Relaxed structures: HgZn2SSe2

In HgZn2SSe2, every Zn atom was replaced by Mg or Mn. Each began in the structure of HgZn2SSe2, and the atoms and the lattice relaxed within its symmetry.

HgMn2SSe2 (Imm2), held on the lattice of HgZn2SSe2, spin-polarized, relaxed in PBE (VASP):
{"group": "Imm2", "cell": {"a": 4.078, "b": 4.112, "c": 17.621}, "sites": [["Hg", "2a", 0, 0, 0.0064], ["Mn", "2a", 0, 0, 0.3299], ["Mn", "2a", 0, 0, 0.6635], ["S", "2b", 0, 0.5, 0.0933], ["Se", "2b", 0, 0.5, 0.4101], ["Se", "2b", 0, 0.5, 0.7467]]}
